Relaxed structures: Ir2Ga

One point defect at a time was put into Ir2Ga: Ga vacancy; Ir vacancy (next to 2 Ga and 10 Ir); H interstitial. The perfect cell has 24 atoms. Its lattice was held, and the atoms relaxed.

Ir2Ga (P2/m), relaxed in r2SCAN:
{"group": "P2/m", "cell": {"a": 4.628, "b": 2.805, "c": 6.569, "beta": 98.66}, "sites": [["Ga", "2n", 0.2257, 0.5, 0.3225], ["Ir", "1a", 0, 0, 0], ["Ir", "1e", 0.5, 0.5, 0], ["Ir", "2m", 0.2667, 0, 0.6546]]}

Ir2Ga (P2/m), relaxed in PBEsol:
{"group": "P2/m", "cell": {"a": 4.614, "b": 2.795, "c": 6.555, "beta": 98.75}, "sites": [["Ga", "2n", 0.2272, 0.5, 0.3228], ["Ir", "1a", 0, 0, 0], ["Ir", "1e", 0.5, 0.5, 0], ["Ir", "2m", 0.2656, 0, 0.6554]]}

A neutral Ga vacancy in Ir2Ga (P2/m), 24-atom cell, relaxed in r2SCAN:
23
Lattice="-4.6281 5.6104 0.0024 -4.6281 -5.6104 0.0024 3.6428 0 6.4922" pbc="T T T"
Ir -6.955 -1.39 0.015
Ir -2.327 -1.416 0.013
Ir -4.63 -0.01 0.008
Ir -6.972 1.403 0.04
Ir -2.308 1.403 0.033
Ir -4.63 2.816 0.008
Ga -3.88 -1.565 2.1
Ga -3.875 1.403 2.102
Ga -3.88 4.37 2.1
Ir -1.524 -2.812 2.224
Ir -6.152 0.006 2.226
Ir -1.558 0.002 2.24
Ir -1.558 2.803 2.24
Ir -4.038 -0.005 4.242
Ir -4.038 2.81 4.242
Ga -1.802 -4.208 4.341
Ir -4.058 -2.826 4.279
Ir 0.57 0.02 4.277
Ga -1.724 -1.423 4.403
Ga -1.71 1.403 4.4
Ga -1.724 4.228 4.403
Ir -0.99 -5.569 6.476
Ir -0.99 -2.847 6.476

A neutral Ga vacancy in Ir2Ga (P2/m), 24-atom cell, relaxed in PBEsol:
23
Lattice="-4.6143 5.5894 0.0065 -4.6143 -5.5894 0.0065 3.6261 0 6.4734" pbc="T T T"
Ir -6.931 -1.387 0.017
Ir -2.317 -1.408 0.01
Ir -4.614 -0.011 0.014
Ir -6.951 1.397 0.048
Ir -2.301 1.397 0.027
Ir -4.614 2.806 0.014
Ga -3.861 -1.554 2.102
Ga -3.856 1.397 2.102
Ga -3.861 4.349 2.102
Ir -1.519 -2.802 2.213
Ir -6.133 0.007 2.22
Ir -1.548 0.004 2.229
Ir -1.548 2.791 2.229
Ir -4.039 -0.005 4.242
Ir -4.039 2.8 4.242
Ga -1.8 -4.192 4.332
Ir -4.06 -2.818 4.274
Ir 0.554 0.024 4.268
Ga -1.729 -1.417 4.391
Ga -1.724 1.397 4.392
Ga -1.729 4.212 4.391
Ir -0.989 -5.548 6.469
Ir -0.989 -2.836 6.469

A neutral Ir vacancy (next to 2 Ga and 10 Ir) in Ir2Ga (P2/m), 24-atom cell, relaxed in r2SCAN:
{"group": "C2/m", "cell": {"a": 9.256, "b": 11.221, "c": 7.444, "beta": 119.27}, "sites": [["Ga", "4i", 0.1956, 0, 0.6816], ["Ga", "4i", 0.2203, 0.5, 0.6946], ["Ga", "8j", 0.1999, 0.2505, 0.6748], ["Ir", "2b", 0, 0.5, 0], ["Ir", "4g", 0, 0.2602, 0], ["Ir", "8j", 0.051, 0.3778, 0.3438], ["Ir", "8j", 0.0646, 0.1259, 0.3477], ["Ir", "8j", 0.242, 0.1256, 0.9969]]}

A neutral Ir vacancy (next to 2 Ga and 10 Ir) in Ir2Ga (P2/m), 24-atom cell, relaxed in PBEsol:
{"group": "C2/m", "cell": {"a": 9.229, "b": 11.179, "c": 7.42, "beta": 119.17}, "sites": [["Ga", "4i", 0.1972, 0, 0.6806], ["Ga", "4i", 0.2206, 0.5, 0.6941], ["Ga", "8j", 0.2005, 0.2502, 0.6743], ["Ir", "2b", 0, 0.5, 0], ["Ir", "4g", 0, 0.2599, 0], ["Ir", "8j", 0.0507, 0.3778, 0.3434], ["Ir", "8j", 0.0622, 0.1258, 0.3452], ["Ir", "8j", 0.2425, 0.1256, 0.9975]]}

A neutral H interstitial in Ir2Ga (P2/m), 24-atom cell, relaxed in r2SCAN:
25
Lattice="-4.6281 5.6104 0.0024 -4.6281 -5.6104 0.0024 3.6428 0 6.4922" pbc="T T T"
Ga -3.899 -4.224 2.022
Ga -3.897 -1.402 2.004
Ga -3.916 1.386 2.022
Ga -3.897 4.174 2.004
Ir -1.559 -2.823 2.169
Ir -6.187 -0.015 2.171
Ir -1.552 -0.018 2.181
Ir -1.552 2.791 2.181
Ir -3.979 -2.783 4.147
Ir 0.649 -0.055 4.144
Ir -4.044 -0.027 4.182
Ir -4.044 2.799 4.182
Ga -1.676 -4.224 4.329
Ga -1.703 -1.416 4.332
Ga -1.846 1.386 4.298
Ga -1.703 4.188 4.332
H 0.172 1.386 5.103
Ir -0.987 -2.818 6.42
Ir -3.296 -1.4 6.448
Ir 1.332 -1.438 6.446
Ir -5.616 -0.02 6.422
Ir -0.994 -0.027 6.404
Ir -3.309 1.386 6.441
Ir -0.994 2.799 6.404
Ir 1.357 1.386 6.484

A neutral H interstitial in Ir2Ga (P2/m), 24-atom cell, relaxed in PBEsol:
25
Lattice="-4.6143 5.5894 0.0065 -4.6143 -5.5894 0.0065 3.6261 0 6.4734" pbc="T T T"
Ga -3.88 -4.208 2.02
Ga -3.876 -1.398 2.005
Ga -3.896 1.381 2.021
Ga -3.876 4.16 2.005
Ir -1.551 -2.813 2.157
Ir -6.166 -0.014 2.164
Ir -1.542 -0.02 2.169
Ir -1.542 2.782 2.169
Ir -3.979 -2.779 4.145
Ir 0.635 -0.049 4.138
Ir -4.043 -0.026 4.178
Ir -4.043 2.788 4.178
Ga -1.686 -4.208 4.316
Ga -1.706 -1.411 4.318
Ga -1.845 1.381 4.28
Ga -1.706 4.172 4.318
H 0.108 1.381 5.155
Ir -0.984 -2.807 6.405
Ir -3.287 -1.395 6.429
Ir 1.328 -1.432 6.422
Ir -5.599 -0.02 6.411
Ir -0.992 -0.027 6.39
Ir -3.3 1.381 6.422
Ir -0.992 2.789 6.39
Ir 1.357 1.381 6.46
